Relaxed structures: TiVAl2O6

One point defect at a time was put into TiVAl2O6: O vacancy; Al-on-V antisite. The perfect cell has 40 atoms. Its lattice was held, and the atoms relaxed.

A neutral O vacancy in TiVAl2O6 (R-3), 40-atom cell, spin-polarized, relaxed in PBEsol (VASP):
39
Lattice="0 -5.7254 -4.7083 -4.9583 2.8627 -4.7083 4.9583 2.8627 -4.7083" pbc="T T T"
Ti 2.518 -1.452 -11.723
O -1.697 -0.141 -10.463
O 0.741 1.543 -10.455
O 0.979 -1.394 -10.446
Al -0.004 0.008 -9.784
V 4.945 -2.86 -9.417
V 2.44 1.372 -9.348
Al -2.475 -1.443 -9.099
Al 0.006 2.872 -9.09
Al 2.402 -1.309 -8.983
O -3.196 -2.973 -8.381
O 1.765 -2.952 -8.401
O -0.747 -1.292 -8.393
O 4.165 -1.291 -8.381
O -3.435 -0.041 -8.383
O -0.72 1.323 -8.382
O 1.686 2.997 -8.362
O -0.969 4.263 -8.375
Ti -4.953 0 -7.059
Ti -0.026 0.005 -7.075
O 0.955 -4.261 -5.753
O -1.701 -2.986 -5.755
O 0.738 -1.328 -5.765
O 0.793 1.292 -5.767
O 3.244 2.939 -5.798
O -1.753 2.96 -5.755
O -1.519 0.019 -5.725
O 3.449 0.032 -5.743
O -4.17 1.295 -5.74
Al -0.003 -2.86 -5.031
Al -2.482 1.424 -5.001
Al 2.485 1.446 -5.044
V 2.478 -1.433 -4.718
V 0 2.857 -4.724
Al -0.012 -0.004 -4.402
O -0.716 -1.542 -3.679
O 1.685 0.135 -3.682
O -0.957 1.396 -3.672
Ti 2.462 1.417 -2.364

A neutral Al-on-V antisite in TiVAl2O6 (R-3), 40-atom cell, spin-polarized, relaxed in PBEsol (VASP):
{"group": "R-3", "cell": {"a": 9.917, "c": 14.125}, "sites": [["Al", "3a", 0, 0, 0], ["Al", "6c", 0, 0, 0.3109], ["Al", "18f", 0.0014, 0.5005, 0.6897], ["O", "18f", 0.0035, 0.6546, 0.5928], ["O", "18f", 0.0048, 0.1559, 0.5931], ["O", "18f", 0.012, 0.1744, 0.9299], ["O", "18f", 0.0166, 0.8365, 0.7398], ["Ti", "3b", 0, 0, 0.5], ["Ti", "9d", 0, 0.5, 0.5], ["V", "9e", 0, 0.5, 0]]}
